Relaxed structures: NiCu3

Films of NiCu3 with (110) faces were cut to different thicknesses. Each has the bulk's composition, and bare surfaces. Indices refer to the conventional cell of the ordered crystal (P4/mmm). On the cubic axes of the simpler crystal in which Ni and Cu aren't told apart, (110) is of the type {100}. The in-plane lattice was held at the bulk's, and all atoms relaxed.

The (110) surface of NiCu3 (P4/mmm), 3.5 Å film, spin-polarized, relaxed in r2SCAN:
8
Lattice="7.0742 0 0 0 3.5484 0 0 0 14.7686" pbc="T T F"
Cu 1.777 0 6.512
Cu 5.297 0 6.512
Cu 3.537 1.774 6.523
Ni 0 1.774 6.611
Ni 0 0 8.157
Cu 3.537 0 8.246
Cu 1.777 1.774 8.256
Cu 5.297 1.774 8.256

The (110) surface of NiCu3 (P4/mmm), 3.5 Å film, spin-polarized, relaxed in PBEsol:
8
Lattice="7.0511 0 0 0 3.5373 0 0 0 14.7686" pbc="T T F"
Cu 1.758 0 6.515
Cu 5.293 0 6.515
Cu 3.526 1.769 6.529
Ni 0 1.769 6.613
Ni 0 0 8.156
Cu 3.526 0 8.239
Cu 1.758 1.769 8.253
Cu 5.293 1.769 8.253

The (110) surface of NiCu3 (P4/mmm), 3.5 Å film, spin-polarized, relaxed in r2SCAN+rVV10:
8
Lattice="7.0462 0 0 0 3.534 0 0 0 14.7686" pbc="T T F"
Cu 1.77 0 6.511
Cu 5.277 0 6.511
Cu 3.523 1.767 6.522
Ni 0 1.767 6.61
Ni 0 0 8.159
Cu 3.523 0 8.247
Cu 1.77 1.767 8.257
Cu 5.277 1.767 8.257

The (110) surface of NiCu3 (P4/mmm), 5.3 Å film, relaxed in r2SCAN:
12
Lattice="7.0742 0 0 0 3.5484 0 0 0 16.5373" pbc="T T F"
Cu 1.735 0 6.518
Cu 5.339 0 6.518
Cu 3.537 1.774 6.496
Ni 0 1.774 6.613
Ni 0 0 8.269
Cu 3.537 0 8.269
Cu 1.779 1.774 8.269
Cu 5.295 1.774 8.269
Ni 0 1.774 9.924
Cu 1.735 0 10.02
Cu 5.339 0 10.02
Cu 3.537 1.774 10.041

The (110) surface of NiCu3 (P4/mmm), 5.3 Å film, relaxed in PBEsol:
12
Lattice="7.0511 0 0 0 3.5373 0 0 0 16.5373" pbc="T T F"
Cu 1.731 0 6.521
Cu 5.32 0 6.521
Cu 3.526 1.769 6.502
Ni 0 1.769 6.61
Ni 0 0 8.269
Cu 3.526 0 8.269
Cu 1.769 1.769 8.269
Cu 5.282 1.769 8.269
Ni 0 1.769 9.928
Cu 1.731 0 10.016
Cu 5.32 0 10.016
Cu 3.526 1.769 10.035

The (110) surface of NiCu3 (P4/mmm), 5.3 Å film, relaxed in r2SCAN+rVV10:
12
Lattice="7.0462 0 0 0 3.534 0 0 0 16.5373" pbc="T T F"
Cu 1.729 0 6.518
Cu 5.317 0 6.518
Cu 3.523 1.767 6.497
Ni 0 1.767 6.61
Ni 0 0 8.269
Cu 3.523 0 8.269
Cu 1.771 1.767 8.269
Cu 5.275 1.767 8.269
Ni 0 1.767 9.927
Cu 1.729 0 10.019
Cu 5.317 0 10.019
Cu 3.523 1.767 10.041

The (110) surface of NiCu3 (P4/mmm), 7.1 Å film, relaxed in r2SCAN:
16
Lattice="7.0742 0 0 0 3.5484 0 0 0 18.3059" pbc="T T F"
Cu 1.73 0 6.52
Cu 5.344 0 6.52
Cu 3.537 1.774 6.498
Ni 0 1.774 6.619
Cu 3.537 0 8.237
Ni 0 0 8.265
Cu 1.763 1.774 8.265
Cu 5.311 1.774 8.265
Cu 1.763 0 10.041
Cu 5.311 0 10.041
Ni 0 1.774 10.04
Cu 3.537 1.774 10.069
Ni 0 0 11.686
Cu 3.537 0 11.808
Cu 1.73 1.774 11.786
Cu 5.344 1.774 11.786

The (110) surface of NiCu3 (P4/mmm), 7.1 Å film, relaxed in PBEsol:
16
Lattice="7.0511 0 0 0 3.5373 0 0 0 18.3059" pbc="T T F"
Cu 1.726 0 6.525
Cu 5.325 0 6.525
Cu 3.526 1.769 6.507
Ni 0 1.769 6.622
Cu 3.526 0 8.242
Ni 0 0 8.266
Cu 1.756 1.769 8.268
Cu 5.295 1.769 8.268
Cu 1.756 0 10.038
Cu 5.295 0 10.038
Ni 0 1.769 10.04
Cu 3.526 1.769 10.064
Ni 0 0 11.684
Cu 3.526 0 11.799
Cu 1.726 1.769 11.781
Cu 5.325 1.769 11.781

The (110) surface of NiCu3 (P4/mmm), 7.1 Å film, relaxed in r2SCAN+rVV10:
16
Lattice="7.0462 0 0 0 3.534 0 0 0 18.3059" pbc="T T F"
Cu 1.724 0 6.522
Cu 5.322 0 6.522
Cu 3.523 1.767 6.501
Ni 0 1.767 6.619
Cu 3.523 0 8.24
Ni 0 0 8.267
Cu 1.756 1.767 8.267
Cu 5.29 1.767 8.267
Cu 1.756 0 10.039
Cu 5.29 0 10.039
Ni 0 1.767 10.039
Cu 3.523 1.767 10.066
Ni 0 0 11.686
Cu 3.523 0 11.805
Cu 1.724 1.767 11.784
Cu 5.322 1.767 11.784

The (110) surface of NiCu3 (P4/mmm), 8.8 Å film, relaxed in r2SCAN:
20
Lattice="7.0742 0 0 0 3.5484 0 0 0 20.0745" pbc="T T F"
Cu 1.722 0 6.518
Cu 5.352 0 6.518
Cu 3.537 1.774 6.501
Ni 0 1.774 6.608
Cu 3.537 0 8.234
Ni 0 0 8.27
Cu 1.756 1.774 8.264
Cu 5.318 1.774 8.264
Cu 1.746 0 10.037
Cu 5.328 0 10.037
Ni 0 1.774 10.037
Cu 3.537 1.774 10.037
Ni 0 0 11.804
Cu 3.537 0 11.841
Cu 1.756 1.774 11.811
Cu 5.318 1.774 11.811
Ni 0 1.774 13.467
Cu 1.722 0 13.557
Cu 5.352 0 13.557
Cu 3.537 1.774 13.573

The (110) surface of NiCu3 (P4/mmm), 8.8 Å film, relaxed in PBEsol:
20
Lattice="7.0511 0 0 0 3.5373 0 0 0 20.0745" pbc="T T F"
Cu 1.72 0 6.526
Cu 5.331 0 6.526
Cu 3.526 1.769 6.511
Ni 0 1.769 6.615
Cu 3.526 0 8.241
Ni 0 0 8.274
Cu 1.75 1.769 8.269
Cu 5.301 1.769 8.269
Cu 1.741 0 10.037
Cu 5.31 0 10.037
Ni 0 1.769 10.037
Cu 3.526 1.769 10.037
Ni 0 0 11.8
Cu 3.526 0 11.833
Cu 1.75 1.769 11.805
Cu 5.301 1.769 11.805
Cu 1.72 0 13.548
Cu 5.331 0 13.548
Ni 0 1.769 13.459
Cu 3.526 1.769 13.564

The (110) surface of NiCu3 (P4/mmm), 8.8 Å film, relaxed in r2SCAN+rVV10:
20
Lattice="7.0462 0 0 0 3.534 0 0 0 20.0745" pbc="T T F"
Cu 1.718 0 6.523
Cu 5.328 0 6.523
Cu 3.523 1.767 6.507
Ni 0 1.767 6.612
Cu 3.523 0 8.24
Ni 0 0 8.275
Cu 1.75 1.767 8.269
Cu 5.296 1.767 8.269
Cu 1.74 0 10.037
Cu 5.306 0 10.037
Ni 0 1.767 10.037
Cu 3.523 1.767 10.037
Ni 0 0 11.8
Cu 3.523 0 11.834
Cu 1.75 1.767 11.806
Cu 5.296 1.767 11.806
Ni 0 1.767 13.462
Cu 1.718 0 13.551
Cu 5.328 0 13.551
Cu 3.523 1.767 13.568
